Relaxed structures: Cu2Al3

In Cu2Al3, one Al atom in 18 (11-fold site) was replaced by Mg, Ag or Bi. All runs used one cell of 30 atoms, in which the atoms and the lattice relaxed.

Mg substituting for Al (11-fold site) in Cu2Al3 (P-3m1), 1 in 18, relaxed in r2SCAN:
{"group": "P31m", "cell": {"a": 7.134, "c": 10.0}, "sites": [["Al", "1a", 0, 0, 0.1765], ["Al", "2b", "1/3", "2/3", 0.1756], ["Al", "2b", "1/3", "2/3", 0.6747], ["Al", "3c", 0, 0.3305, 0.498], ["Al", "3c", 0, 0.333, 0.9979], ["Al", "3c", 0, 0.6631, 0.8262], ["Al", "3c", 0, 0.6658, 0.3253], ["Cu", "1a", 0, 0, 0.4179], ["Cu", "1a", 0, 0, 0.9286], ["Cu", "2b", "1/3", "2/3", 0.4205], ["Cu", "2b", "1/3", "2/3", 0.9217], ["Cu", "3c", 0, 0.6586, 0.5772], ["Cu", "3c", 0, 0.6657, 0.0802], ["Mg", "1a", 0, 0, 0.6772]]}

Mg substituting for Al (11-fold site) in Cu2Al3 (P-3m1), 1 in 18, relaxed in PBEsol:
{"group": "P31m", "cell": {"a": 7.127, "c": 9.981}, "sites": [["Al", "1a", 0, 0, 0.8229], ["Al", "2b", "1/3", "2/3", 0.3245], ["Al", "2b", "1/3", "2/3", 0.8238], ["Al", "3c", 0, 0.3343, 0.6754], ["Al", "3c", 0, 0.3367, 0.1747], ["Al", "3c", 0, 0.667, 0.0018], ["Al", "3c", 0, 0.67, 0.5016], ["Cu", "1a", 0, 0, 0.0703], ["Cu", "1a", 0, 0, 0.5815], ["Cu", "2b", "1/3", "2/3", 0.0774], ["Cu", "2b", "1/3", "2/3", 0.5783], ["Cu", "3c", 0, 0.3342, 0.9209], ["Cu", "3c", 0, 0.3418, 0.4239], ["Mg", "1a", 0, 0, 0.3222]]}

Mg substituting for Al (11-fold site) in Cu2Al3 (P-3m1), 1 in 18, relaxed in HSE06:
{"group": "P31m", "cell": {"a": 7.183, "c": 10.038}, "sites": [["Al", "1a", 0, 0, 0.8225], ["Al", "2b", "1/3", "2/3", 0.3242], ["Al", "2b", "1/3", "2/3", 0.8234], ["Al", "3c", 0, 0.3343, 0.6755], ["Al", "3c", 0, 0.3374, 0.1747], ["Al", "3c", 0, 0.6673, 0.0026], ["Al", "3c", 0, 0.6694, 0.502], ["Cu", "1a", 0, 0, 0.0702], ["Cu", "1a", 0, 0, 0.5809], ["Cu", "2b", "1/3", "2/3", 0.0768], ["Cu", "2b", "1/3", "2/3", 0.5783], ["Cu", "3c", 0, 0.3345, 0.921], ["Cu", "3c", 0, 0.3411, 0.4239], ["Mg", "1a", 0, 0, 0.3218]]}

Ag substituting for Al (11-fold site) in Cu2Al3 (P-3m1), 1 in 18, relaxed in r2SCAN:
{"group": "P31m", "cell": {"a": 7.133, "c": 9.948}, "sites": [["Ag", "1a", 0, 0, 0.3231], ["Al", "1a", 0, 0, 0.8222], ["Al", "2b", "1/3", "2/3", 0.3232], ["Al", "2b", "1/3", "2/3", 0.8237], ["Al", "3c", 0, 0.3259, 0.1785], ["Al", "3c", 0, 0.3341, 0.6756], ["Al", "3c", 0, 0.6644, 0.0024], ["Al", "3c", 0, 0.6768, 0.4956], ["Cu", "1a", 0, 0, 0.0644], ["Cu", "1a", 0, 0, 0.5851], ["Cu", "2b", "1/3", "2/3", 0.0787], ["Cu", "2b", "1/3", "2/3", 0.5762], ["Cu", "3c", 0, 0.3327, 0.9226], ["Cu", "3c", 0, 0.3507, 0.4258]]}

Ag substituting for Al (11-fold site) in Cu2Al3 (P-3m1), 1 in 18, relaxed in PBEsol:
{"group": "P31m", "cell": {"a": 7.122, "c": 9.929}, "sites": [["Ag", "1a", 0, 0, 0.3233], ["Al", "1a", 0, 0, 0.822], ["Al", "2b", "1/3", "2/3", 0.3224], ["Al", "2b", "1/3", "2/3", 0.8231], ["Al", "3c", 0, 0.3242, 0.1796], ["Al", "3c", 0, 0.3344, 0.6763], ["Al", "3c", 0, 0.6642, 0.0023], ["Al", "3c", 0, 0.6777, 0.4943], ["Cu", "1a", 0, 0, 0.064], ["Cu", "1a", 0, 0, 0.5848], ["Cu", "2b", "1/3", "2/3", 0.0779], ["Cu", "2b", "1/3", "2/3", 0.575], ["Cu", "3c", 0, 0.3326, 0.9237], ["Cu", "3c", 0, 0.351, 0.4268]]}

Ag substituting for Al (11-fold site) in Cu2Al3 (P-3m1), 1 in 18, relaxed in HSE06:
{"group": "P31m", "cell": {"a": 7.18, "c": 9.991}, "sites": [["Ag", "1a", 0, 0, 0.6777], ["Al", "1a", 0, 0, 0.1786], ["Al", "2b", "1/3", "2/3", 0.1774], ["Al", "2b", "1/3", "2/3", 0.6779], ["Al", "3c", 0, 0.323, 0.5053], ["Al", "3c", 0, 0.3354, 0.9968], ["Al", "3c", 0, 0.6658, 0.3234], ["Al", "3c", 0, 0.6744, 0.8204], ["Cu", "1a", 0, 0, 0.4158], ["Cu", "1a", 0, 0, 0.9368], ["Cu", "2b", "1/3", "2/3", 0.4252], ["Cu", "2b", "1/3", "2/3", 0.9227], ["Cu", "3c", 0, 0.6496, 0.5729], ["Cu", "3c", 0, 0.6671, 0.0762]]}

Bi substituting for Al (11-fold site) in Cu2Al3 (P-3m1), 1 in 18, relaxed in r2SCAN:
{"group": "P31m", "cell": {"a": 7.164, "c": 10.217}, "sites": [["Al", "1a", 0, 0, 0.1728], ["Al", "2b", "1/3", "2/3", 0.177], ["Al", "2b", "1/3", "2/3", 0.6771], ["Al", "3c", 0, 0.3266, 0.4842], ["Al", "3c", 0, 0.333, 0.0036], ["Al", "3c", 0, 0.6454, 0.8305], ["Al", "3c", 0, 0.6663, 0.3242], ["Bi", "1a", 0, 0, 0.6801], ["Cu", "1a", 0, 0, 0.3984], ["Cu", "1a", 0, 0, 0.9401], ["Cu", "2b", "1/3", "2/3", 0.4233], ["Cu", "2b", "1/3", "2/3", 0.9231], ["Cu", "3c", 0, 0.6426, 0.578], ["Cu", "3c", 0, 0.6649, 0.0821]]}

Bi substituting for Al (11-fold site) in Cu2Al3 (P-3m1), 1 in 18, relaxed in PBEsol:
{"group": "P31m", "cell": {"a": 7.152, "c": 10.21}, "sites": [["Al", "1a", 0, 0, 0.1732], ["Al", "2b", "1/3", "2/3", 0.1777], ["Al", "2b", "1/3", "2/3", 0.6775], ["Al", "3c", 0, 0.3258, 0.4845], ["Al", "3c", 0, 0.3329, 0.0037], ["Al", "3c", 0, 0.6456, 0.8298], ["Al", "3c", 0, 0.6659, 0.3235], ["Bi", "1a", 0, 0, 0.6808], ["Cu", "1a", 0, 0, 0.399], ["Cu", "1a", 0, 0, 0.9409], ["Cu", "2b", "1/3", "2/3", 0.4245], ["Cu", "2b", "1/3", "2/3", 0.9241], ["Cu", "3c", 0, 0.6425, 0.5769], ["Cu", "3c", 0, 0.6649, 0.0811]]}

Bi substituting for Al (11-fold site) in Cu2Al3 (P-3m1), 1 in 18, relaxed in HSE06:
{"group": "P31m", "cell": {"a": 7.213, "c": 10.265}, "sites": [["Al", "1a", 0, 0, 0.8277], ["Al", "2b", "1/3", "2/3", 0.3214], ["Al", "2b", "1/3", "2/3", 0.8211], ["Al", "3c", 0, 0.3335, 0.6767], ["Al", "3c", 0, 0.3557, 0.1708], ["Al", "3c", 0, 0.6674, 0.9964], ["Al", "3c", 0, 0.6743, 0.5163], ["Bi", "1a", 0, 0, 0.3199], ["Cu", "1a", 0, 0, 0.0597], ["Cu", "1a", 0, 0, 0.6023], ["Cu", "2b", "1/3", "2/3", 0.075], ["Cu", "2b", "1/3", "2/3", 0.5741], ["Cu", "3c", 0, 0.3356, 0.9194], ["Cu", "3c", 0, 0.3579, 0.4229]]}
